Relaxed structures: Sr2NiO3Cl

In Sr2NiO3Cl, every Cl atom was replaced by F, Br or I. Each began in the structure of Sr2NiO3Cl, and the atoms and the lattice relaxed within its symmetry.

Sr2NiO3Cl (P4/nmm), spin-polarized, relaxed in r2SCAN:
{"group": "P4/nmm", "origin": 2, "cell": {"a": 3.823, "c": 14.638}, "sites": [["Cl", "2c", 0.25, 0.25, 0.4205], ["Ni", "2c", 0.25, 0.25, 0.2041], ["O", "2c", 0.25, 0.25, 0.0742], ["O", "4f", 0.25, 0.75, 0.2243], ["Sr", "2c", 0.25, 0.25, 0.6626], ["Sr", "2c", 0.25, 0.25, 0.906]]}

Sr2NiO3Cl (P4/nmm), spin-polarized, relaxed in PBEsol:
{"group": "P4/nmm", "origin": 2, "cell": {"a": 3.79, "c": 14.488}, "sites": [["Cl", "2c", 0.25, 0.25, 0.422], ["Ni", "2c", 0.25, 0.25, 0.2039], ["O", "2c", 0.25, 0.25, 0.0735], ["O", "4f", 0.25, 0.75, 0.2253], ["Sr", "2c", 0.25, 0.25, 0.6611], ["Sr", "2c", 0.25, 0.25, 0.9051]]}

Sr2NiO3Cl (P4/nmm), spin-polarized, relaxed in r2SCAN+rVV10:
{"group": "P4/nmm", "origin": 2, "cell": {"a": 3.813, "c": 14.432}, "sites": [["Cl", "2c", 0.25, 0.25, 0.4235], ["Ni", "2c", 0.25, 0.25, 0.2064], ["O", "2c", 0.25, 0.25, 0.0748], ["O", "4f", 0.25, 0.75, 0.2265], ["Sr", "2c", 0.25, 0.25, 0.6592], ["Sr", "2c", 0.25, 0.25, 0.9051]]}

Sr2NiO3Cl (P4/nmm), spin-polarized, relaxed in HSE06:
{"group": "P4/nmm", "origin": 2, "cell": {"a": 3.79, "c": 15.244}, "sites": [["Cl", "2c", 0.25, 0.25, 0.4107], ["Ni", "2c", 0.25, 0.25, 0.1992], ["O", "2c", 0.25, 0.25, 0.0722], ["O", "4f", 0.25, 0.75, 0.219], ["Sr", "2c", 0.25, 0.25, 0.6723], ["Sr", "2c", 0.25, 0.25, 0.9111]]}

Sr2NiO3F (P4/nmm), spin-polarized, relaxed in PBEsol:
{"group": "P4/nmm", "origin": 2, "cell": {"a": 3.712, "c": 13.24}, "sites": [["F", "2c", 0.25, 0.25, 0.4344], ["Ni", "2c", 0.25, 0.25, 0.2259], ["O", "2c", 0.25, 0.25, 0.0813], ["O", "4f", 0.25, 0.75, 0.2514], ["Sr", "2c", 0.25, 0.25, 0.6234], ["Sr", "2c", 0.25, 0.25, 0.8957]]}

Sr2NiO3F (P4/nmm), spin-polarized, relaxed in r2SCAN+rVV10:
{"group": "P4/nmm", "origin": 2, "cell": {"a": 3.724, "c": 13.246}, "sites": [["F", "2c", 0.25, 0.25, 0.4334], ["Ni", "2c", 0.25, 0.25, 0.228], ["O", "2c", 0.25, 0.25, 0.0826], ["O", "4f", 0.25, 0.75, 0.2521], ["Sr", "2c", 0.25, 0.25, 0.6227], ["Sr", "2c", 0.25, 0.25, 0.8963]]}

Sr2NiO3F (P4/nmm), spin-polarized, relaxed in HSE06:
{"group": "P4/nmm", "origin": 2, "cell": {"a": 3.712, "c": 13.451}, "sites": [["F", "2c", 0.25, 0.25, 0.4347], ["Ni", "2c", 0.25, 0.25, 0.2286], ["O", "2c", 0.25, 0.25, 0.0831], ["O", "4f", 0.25, 0.75, 0.2529], ["Sr", "2c", 0.25, 0.25, 0.6233], ["Sr", "2c", 0.25, 0.25, 0.8987]]}

Sr2NiO3Br (P4/nmm), spin-polarized, relaxed in PBEsol:
{"group": "P4/nmm", "origin": 2, "cell": {"a": 3.797, "c": 15.699}, "sites": [["Br", "2c", 0.25, 0.25, 0.4064], ["Ni", "2c", 0.25, 0.25, 0.188], ["O", "2c", 0.25, 0.25, 0.0677], ["O", "4f", 0.25, 0.75, 0.2074], ["Sr", "2c", 0.25, 0.25, 0.6882], ["Sr", "2c", 0.25, 0.25, 0.9125]]}

Sr2NiO3Br (P4/nmm), spin-polarized, relaxed in r2SCAN+rVV10:
{"group": "P4/nmm", "origin": 2, "cell": {"a": 3.822, "c": 15.468}, "sites": [["Br", "2c", 0.25, 0.25, 0.4119], ["Ni", "2c", 0.25, 0.25, 0.1923], ["O", "2c", 0.25, 0.25, 0.0697], ["O", "4f", 0.25, 0.75, 0.2108], ["Sr", "2c", 0.25, 0.25, 0.683], ["Sr", "2c", 0.25, 0.25, 0.9115]]}

Sr2NiO3Br (P4/nmm), spin-polarized, relaxed in HSE06:
{"group": "P4/nmm", "origin": 2, "cell": {"a": 3.811, "c": 16.592}, "sites": [["Br", "2c", 0.25, 0.25, 0.3909], ["Ni", "2c", 0.25, 0.25, 0.1824], ["O", "2c", 0.25, 0.25, 0.0661], ["O", "4f", 0.25, 0.75, 0.2], ["Sr", "2c", 0.25, 0.25, 0.7006], ["Sr", "2c", 0.25, 0.25, 0.9183]]}

Sr2NiO3I (P4/nmm), spin-polarized, relaxed in PBEsol:
{"group": "P4/nmm", "origin": 2, "cell": {"a": 3.832, "c": 16.666}, "sites": [["I", "2c", 0.25, 0.25, 0.4012], ["Ni", "2c", 0.25, 0.25, 0.1765], ["O", "2c", 0.25, 0.25, 0.0635], ["O", "4f", 0.25, 0.75, 0.1942], ["Sr", "2c", 0.25, 0.25, 0.7091], ["Sr", "2c", 0.25, 0.25, 0.9179]]}

Sr2NiO3I (P4/nmm), spin-polarized, relaxed in r2SCAN+rVV10:
{"group": "P4/nmm", "origin": 2, "cell": {"a": 3.853, "c": 16.678}, "sites": [["I", "2c", 0.25, 0.25, 0.4035], ["Ni", "2c", 0.25, 0.25, 0.178], ["O", "2c", 0.25, 0.25, 0.0644], ["O", "4f", 0.25, 0.75, 0.1951], ["Sr", "2c", 0.25, 0.25, 0.7087], ["Sr", "2c", 0.25, 0.25, 0.9183]]}

Sr2NiO3I (P4/nmm), spin-polarized, relaxed in HSE06:
{"group": "P4/nmm", "origin": 2, "cell": {"a": 3.844, "c": 17.721}, "sites": [["I", "2c", 0.25, 0.25, 0.3882], ["Ni", "2c", 0.25, 0.25, 0.1707], ["O", "2c", 0.25, 0.25, 0.0617], ["O", "4f", 0.25, 0.75, 0.1877], ["Sr", "2c", 0.25, 0.25, 0.7237], ["Sr", "2c", 0.25, 0.25, 0.9244]]}

Sr2NiO3Br (P4/nmm), held on the lattice of Sr2NiO3Cl, spin-polarized, relaxed in r2SCAN:
{"group": "P4/nmm", "origin": 2, "cell": {"a": 3.823, "c": 14.644}, "sites": [["Br", "2c", 0.25, 0.25, 0.4219], ["Ni", "2c", 0.25, 0.25, 0.2008], ["O", "2c", 0.25, 0.25, 0.0723], ["O", "4f", 0.25, 0.75, 0.2189], ["Sr", "2c", 0.25, 0.25, 0.671], ["Sr", "2c", 0.25, 0.25, 0.908]]}

Sr2NiO3Br (P4/nmm), held on the lattice of Sr2NiO3Cl, spin-polarized, relaxed in PBEsol:
{"group": "P4/nmm", "origin": 2, "cell": {"a": 3.79, "c": 14.488}, "sites": [["Br", "2c", 0.25, 0.25, 0.4241], ["Ni", "2c", 0.25, 0.25, 0.2008], ["O", "2c", 0.25, 0.25, 0.0717], ["O", "4f", 0.25, 0.75, 0.2202], ["Sr", "2c", 0.25, 0.25, 0.6694], ["Sr", "2c", 0.25, 0.25, 0.907]]}

Sr2NiO3Br (P4/nmm), held on the lattice of Sr2NiO3Cl, spin-polarized, relaxed in r2SCAN+rVV10:
{"group": "P4/nmm", "origin": 2, "cell": {"a": 3.813, "c": 14.43}, "sites": [["Br", "2c", 0.25, 0.25, 0.4239], ["Ni", "2c", 0.25, 0.25, 0.2029], ["O", "2c", 0.25, 0.25, 0.0728], ["O", "4f", 0.25, 0.75, 0.2208], ["Sr", "2c", 0.25, 0.25, 0.6683], ["Sr", "2c", 0.25, 0.25, 0.9072]]}

Sr2NiO3Br (P4/nmm), held on the lattice of Sr2NiO3Cl, spin-polarized, relaxed in HSE06:
{"group": "P4/nmm", "origin": 2, "cell": {"a": 3.789, "c": 15.243}, "sites": [["Br", "2c", 0.25, 0.25, 0.417], ["Ni", "2c", 0.25, 0.25, 0.1968], ["O", "2c", 0.25, 0.25, 0.0708], ["O", "4f", 0.25, 0.75, 0.2154], ["Sr", "2c", 0.25, 0.25, 0.6778], ["Sr", "2c", 0.25, 0.25, 0.9122]]}
